Relaxed structures: InGa5N6

In InGa5N6, a fraction x of the Ga atoms was replaced by Al. Every composition used one cell of 12 atoms with 5 of these sites, and the atoms and the lattice relaxed.

InAl3Ga2N6 (Cm), relaxed in PBEsol:
{"group": "Cm", "cell": {"a": 16.677, "b": 3.193, "c": 5.194, "beta": 90.16}, "sites": [["Al", "2a", 0.1079, 0, 0.9963], ["Al", "2a", 0.2199, 0, 0.5011], ["Al", "2a", 0.3906, 0.5, 0.4988], ["Ga", "2a", 0.0561, 0.5, 0.4981], ["Ga", "2a", 0.4485, 0, 0.9992], ["In", "2a", 0.278, 0.5, 0.9995], ["N", "2a", 0.0579, 0.5, 0.8789], ["N", "2a", 0.1124, 0, 0.3653], ["N", "2a", 0.21, 0, 0.858], ["N", "2a", 0.2783, 0.5, 0.4134], ["N", "2a", 0.3977, 0.5, 0.8629], ["N", "2a", 0.4427, 0, 0.3786]]}

InAl4GaN6 (Cm), relaxed in PBEsol:
{"group": "Cm", "cell": {"a": 16.628, "b": 3.18, "c": 5.156, "beta": 90.22}, "sites": [["Al", "2a", 0.1071, 0, 0.9964], ["Al", "2a", 0.2198, 0, 0.5019], ["Al", "2a", 0.3913, 0.5, 0.4978], ["Al", "2a", 0.4483, 0, 0.996], ["Ga", "2a", 0.0553, 0.5, 0.498], ["In", "2a", 0.2793, 0.5, 0.9991], ["N", "2a", 0.0553, 0.5, 0.8816], ["N", "2a", 0.1122, 0, 0.3673], ["N", "2a", 0.2099, 0, 0.8608], ["N", "2a", 0.2786, 0.5, 0.4158], ["N", "2a", 0.4005, 0.5, 0.8664], ["N", "2a", 0.4423, 0, 0.3687]]}

InAl5N6 (Cm), relaxed in PBEsol:
{"group": "Cm", "cell": {"a": 16.589, "b": 3.169, "c": 5.119, "beta": 90.25}, "sites": [["Al", "2a", 0.0554, 0.5, 0.4959], ["Al", "2a", 0.1064, 0, 0.9959], ["Al", "2a", 0.2188, 0, 0.5014], ["Al", "2a", 0.3921, 0.5, 0.4974], ["Al", "2a", 0.449, 0, 0.9959], ["In", "2a", 0.2795, 0.5, 0.9987], ["N", "2a", 0.0553, 0.5, 0.8725], ["N", "2a", 0.1094, 0, 0.3721], ["N", "2a", 0.2095, 0, 0.8628], ["N", "2a", 0.2787, 0.5, 0.4175], ["N", "2a", 0.4008, 0.5, 0.8683], ["N", "2a", 0.4451, 0, 0.3716]]}
